Relaxed structures: Hf3N4

In Hf3N4, every N atom was replaced by P or As. Each began in the structure of Hf3N4, and the atoms and the lattice relaxed within its symmetry.

Hf3P4 (I-43d), relaxed in PBEsol (GPAW):
{"group": "I-43d", "cell": {"a": 7.756}, "sites": [["Hf", "12a", 0, 0.25, 0.375], ["P", "16c", 0.0795, 0.0795, 0.0795]]}

Hf3As4 (I-43d), relaxed in PBEsol (GPAW):
{"group": "I-43d", "cell": {"a": 8.041}, "sites": [["As", "16c", 0.0786, 0.0786, 0.0786], ["Hf", "12a", 0, 0.25, 0.375]]}
